Relaxed structures: Fe3Pt5Ni2

In Fe3Pt5Ni2, a fraction x of the Ni atoms was replaced by Co. Every composition used one cell of 10 atoms with 2 of these sites, and the atoms and the lattice relaxed.

Fe3Pt5Ni2 (P2/m), spin-polarized, relaxed in PBEsol (VASP):
{"group": "P2/m", "cell": {"a": 6.012, "b": 3.651, "c": 6.014, "beta": 90.23}, "sites": [["Fe", "1d", 0.5, 0, 0], ["Fe", "2m", 0.1053, 0, 0.7973], ["Ni", "2m", 0.2932, 0, 0.3999], ["Pt", "1f", 0, 0.5, 0.5], ["Pt", "2n", 0.1999, 0.5, 0.1009], ["Pt", "2n", 0.4024, 0.5, 0.6989]]}

Fe3Pt5Ni2 (P2/m), spin-polarized, relaxed in BEEF-vdW (VASP):
{"group": "P2/m", "cell": {"a": 6.14, "b": 3.71, "c": 6.145, "beta": 90.31}, "sites": [["Fe", "1d", 0.5, 0, 0], ["Fe", "2m", 0.1058, 0, 0.7967], ["Ni", "2m", 0.293, 0, 0.4], ["Pt", "1f", 0, 0.5, 0.5], ["Pt", "2n", 0.1995, 0.5, 0.1008], ["Pt", "2n", 0.4027, 0.5, 0.6991]]}

Fe3Pt5CoNi (Pm), spin-polarized, relaxed in BEEF-vdW (VASP):
{"group": "Pm", "cell": {"a": 6.117, "b": 3.733, "c": 6.143, "beta": 90.02}, "sites": [["Co", "1a", 0.2928, 0, 0.3998], ["Fe", "1a", 0.1047, 0, 0.7936], ["Fe", "1a", 0.5005, 0, 0.0039], ["Fe", "1a", 0.9012, 0, 0.2027], ["Ni", "1a", 0.702, 0, 0.6002], ["Pt", "1b", 0.1999, 0.5, 0.1005], ["Pt", "1b", 0.4016, 0.5, 0.6987], ["Pt", "1b", 0.5978, 0.5, 0.3023], ["Pt", "1b", 0.8002, 0.5, 0.8988], ["Pt", "1b", 0.9993, 0.5, 0.4996]]}

Fe3Pt5Co2 (P2/m), spin-polarized, relaxed in r2SCAN (VASP):
{"group": "P2/m", "cell": {"a": 6.061, "b": 3.714, "c": 6.107, "beta": 90.37}, "sites": [["Co", "2m", 0.2983, 0, 0.6016], ["Fe", "1d", 0.5, 0, 0], ["Fe", "2m", 0.0939, 0, 0.2123], ["Pt", "1f", 0, 0.5, 0.5], ["Pt", "2n", 0.1999, 0.5, 0.9011], ["Pt", "2n", 0.401, 0.5, 0.3014]]}

Fe3Pt5Co2 (P2/m), spin-polarized, relaxed in PBEsol (VASP):
{"group": "P2/m", "cell": {"a": 5.979, "b": 3.689, "c": 6.002, "beta": 90.1}, "sites": [["Co", "2m", 0.2986, 0, 0.5995], ["Fe", "1d", 0.5, 0, 0], ["Fe", "2m", 0.0991, 0, 0.2063], ["Pt", "1f", 0, 0.5, 0.5], ["Pt", "2n", 0.2, 0.5, 0.8992], ["Pt", "2n", 0.4012, 0.5, 0.3019]]}

Fe3Pt5Co2 (P2/m), spin-polarized, relaxed in BEEF-vdW (VASP):
{"group": "P2/m", "cell": {"a": 6.097, "b": 3.758, "c": 6.131, "beta": 90.15}, "sites": [["Co", "2m", 0.2985, 0, 0.6], ["Fe", "1d", 0.5, 0, 0], ["Fe", "2m", 0.0982, 0, 0.2075], ["Pt", "1f", 0, 0.5, 0.5], ["Pt", "2n", 0.1999, 0.5, 0.8995], ["Pt", "2n", 0.4011, 0.5, 0.3018]]}
